Relaxed structures: ZrSn3SSe7

One point defect at a time was put into ZrSn3SSe7: S-on-Se antisite (site 1 of 7); Se-on-Sn antisite (site 1 of 3); Sn interstitial. The perfect cell has 24 atoms. Its lattice was held, and the atoms relaxed.

ZrSn3SSe7 (P1), relaxed in r2SCAN+D3(BJ):
24
Lattice="0 -7.6009 0 1.6712 -3.8005 -6.3904 11.1683 -1.9002 6.2182" pbc="T T T"
Se 2.931 -9.501 -4.955
Se 2.931 -5.7 -4.955
Se 5.557 -11.402 -3.176
Sn 0.859 -9.5 -3.211
Se 5.557 -7.601 -3.176
Sn 0.859 -5.7 -3.211
Se 2.101 -7.6 -1.735
Se 2.101 -3.8 -1.735
Zr 6.655 -9.5 -1.642
Zr 6.655 -5.7 -1.642
Se 8.062 -7.601 -0.314
Se 8.062 -3.801 -0.314
Sn 0.003 -7.6 -0.015
Sn 0.003 -3.8 -0.015
S 4.88 -9.503 0.164
S 4.88 -5.702 0.164
Sn 6.08 -7.603 1.524
Sn 6.08 -3.802 1.524
Se 10.767 -9.5 1.552
Se 10.767 -5.7 1.552
Se 7.208 -5.702 3.02
Se 7.208 -1.902 3.02
Se 9.929 -7.6 4.731
Se 9.929 -3.8 4.731

A neutral S-on-Se antisite (site 1 of 7) in ZrSn3SSe7 (P1), 24-atom cell, relaxed in r2SCAN+D3(BJ):
24
Lattice="0 -7.6009 0 1.6712 -3.8005 -6.3904 11.1683 -1.9002 6.2182" pbc="T T T"
Se 2.935 -9.504 -4.962
Se 2.926 -5.698 -4.956
Se 5.623 -11.402 -3.183
Sn 0.862 -9.502 -3.22
Sn 0.845 -5.7 -3.223
Se 5.514 -7.6 -3.072
Se 2.094 -7.596 -1.743
Se 2.099 -3.805 -1.748
Zr 6.744 -9.546 -1.615
Zr 6.747 -5.655 -1.616
Se 8.126 -7.602 -0.322
S 7.862 -3.8 -0.283
Sn 0.008 -3.802 -0.022
S 4.89 -9.5 0.152
S 4.892 -5.702 0.151
Se 10.769 -9.51 1.537
Sn 6.106 -7.601 1.494
Se 10.766 -5.691 1.538
Sn 5.944 -3.801 1.578
Se 7.227 -5.686 2.988
Se 7.228 -1.915 2.988
Se 9.923 -7.599 4.725
Se 9.934 -3.802 4.723
Sn 11.171 -9.5 6.197

A neutral S-on-Se antisite (site 1 of 7) in ZrSn3SSe7 (P1), 24-atom cell, relaxed in rVV10:
24
Lattice="0 -7.7911 0 1.6982 -3.8956 -6.5541 10.8712 -1.9478 6.2526" pbc="T T T"
Se 3 -9.743 -5.11
Se 2.985 -5.844 -5.098
Se 5.491 -11.686 -3.304
Sn 0.887 -9.74 -3.313
Se 5.355 -7.787 -3.163
Se 2.136 -7.785 -1.792
Se 2.143 -3.905 -1.799
Zr 6.604 -9.822 -1.693
Zr 6.618 -5.755 -1.696
Se 8.026 -7.791 -0.427
S 7.748 -3.891 -0.382
S 4.751 -9.704 0.056
S 4.757 -5.874 0.052
Se 10.449 -9.756 1.447
Sn 6.048 -7.79 1.483
Se 10.445 -5.828 1.452
Sn 5.73 -3.896 1.572
Sn 11.729 -7.793 2.935
Se 7.089 -5.797 3.057
Se 7.093 -1.995 3.053
Se 9.583 -7.79 4.704
Se 9.603 -3.898 4.708
Sn 10.865 -9.738 6.227
Sn 10.871 -5.847 6.221

A neutral Se-on-Sn antisite (site 1 of 3) in ZrSn3SSe7 (P1), 24-atom cell, relaxed in r2SCAN+D3(BJ):
24
Lattice="0 -7.6009 0 1.6712 -3.8005 -6.3904 11.1683 -1.9002 6.2182" pbc="T T T"
Se 2.925 -9.524 -4.965
Se 2.925 -5.678 -4.965
Se 5.563 -11.401 -3.18
Sn 0.857 -9.5 -3.203
Se 5.54 -7.601 -3.173
Sn 0.857 -5.702 -3.203
Se 2.095 -7.601 -1.718
Se 2.092 -3.801 -1.734
Zr 6.663 -9.502 -1.647
Zr 6.648 -5.698 -1.641
Se 8.065 -7.599 -0.322
Se 8.058 -3.802 -0.313
Se 0.008 -7.601 -0.004
S 4.883 -9.504 0.159
S 4.878 -5.699 0.167
Sn 6.086 -7.603 1.518
Se 10.789 -5.701 1.53
Sn 6.074 -3.799 1.521
Se 10.779 -9.501 1.557
Se 7.216 -5.699 3.017
Se 7.205 -1.903 3.018
Se 9.931 -7.614 4.741
Se 9.932 -3.787 4.741
Sn 11.167 -5.701 6.202

A neutral Se-on-Sn antisite (site 1 of 3) in ZrSn3SSe7 (P1), 24-atom cell, relaxed in rVV10:
24
Lattice="0 -7.7911 0 1.6982 -3.8956 -6.5541 10.8712 -1.9478 6.2526" pbc="T T T"
Se 2.982 -9.764 -5.113
Se 2.98 -5.822 -5.112
Se 5.428 -11.681 -3.311
Sn 0.867 -9.739 -3.296
Se 5.4 -7.794 -3.307
Sn 0.866 -5.845 -3.296
Se 2.133 -7.79 -1.767
Se 2.127 -3.895 -1.785
Zr 6.483 -9.743 -1.735
Zr 6.476 -5.842 -1.746
Se 7.954 -7.786 -0.429
Se 7.944 -3.895 -0.418
S 4.751 -9.733 0.078
S 4.753 -5.846 0.08
Se 10.459 -5.844 1.443
Se 10.45 -9.74 1.472
Sn 6.014 -7.791 1.508
Sn 5.993 -3.895 1.51
Se 7.098 -5.84 3.113
Se 7.082 -1.951 3.113
Se 9.586 -7.809 4.728
Se 9.588 -3.879 4.73
Se 10.871 -9.74 6.244
Sn 10.85 -5.845 6.229

A neutral Sn interstitial in ZrSn3SSe7 (P1), 24-atom cell, relaxed in r2SCAN+D3(BJ):
25
Lattice="0 -7.6009 0 1.6712 -3.8005 -6.3904 11.1683 -1.9002 6.2182" pbc="T T T"
Se 3.026 -9.496 -4.892
Se 3.095 -5.714 -4.889
Se 5.543 -7.599 -3.207
Se 5.383 -11.394 -3.124
Sn 0.994 -9.506 -3.094
Sn 1.093 -5.705 -3.113
Zr 6.634 -9.523 -1.7
Se 2.265 -7.619 -1.663
Zr 6.628 -5.671 -1.7
Se 2.244 -3.79 -1.652
Se 7.936 -7.596 -0.335
Se 7.999 -3.798 -0.339
S 4.724 -9.525 -0.065
S 4.717 -5.671 -0.065
Sn 0.186 -7.646 0.045
Sn 0.16 -3.764 0.041
Sn 5.881 -3.798 1.328
Sn 5.633 -7.597 1.398
Se 10.88 -9.547 1.595
Se 10.89 -5.664 1.586
Sn 8.902 -7.597 2.294
Se 7.061 -5.641 2.985
Se 7.056 -1.951 2.984
Se 10.029 -3.797 4.8
Se 10.027 -7.613 4.87

A neutral Sn interstitial in ZrSn3SSe7 (P1), 24-atom cell, relaxed in rVV10:
25
Lattice="0 -7.7911 0 1.6982 -3.8956 -6.5541 10.8712 -1.9478 6.2526" pbc="T T T"
Se 3.065 -9.731 -5.036
Se 3.171 -5.869 -5.04
Se 5.421 -7.79 -3.31
Se 5.217 -11.676 -3.189
Sn 0.998 -9.748 -3.165
Sn 1.161 -5.85 -3.179
Zr 6.527 -9.762 -1.791
Zr 6.523 -5.81 -1.795
Se 2.324 -7.834 -1.707
Se 2.285 -3.866 -1.677
Se 7.931 -3.901 -0.474
Se 7.85 -7.785 -0.444
S 4.57 -9.763 -0.18
S 4.548 -5.8 -0.188
Sn 0.198 -7.848 0.045
Sn 0.143 -3.852 0.037
Sn 5.744 -3.895 1.256
Sn 5.411 -7.777 1.353
Se 10.558 -9.813 1.509
Se 10.574 -5.782 1.494
Sn 8.655 -7.782 2.282
Se 6.948 -5.721 3.038
Se 6.933 -2.057 3.025
Se 9.676 -3.883 4.813
Se 9.671 -7.808 4.92
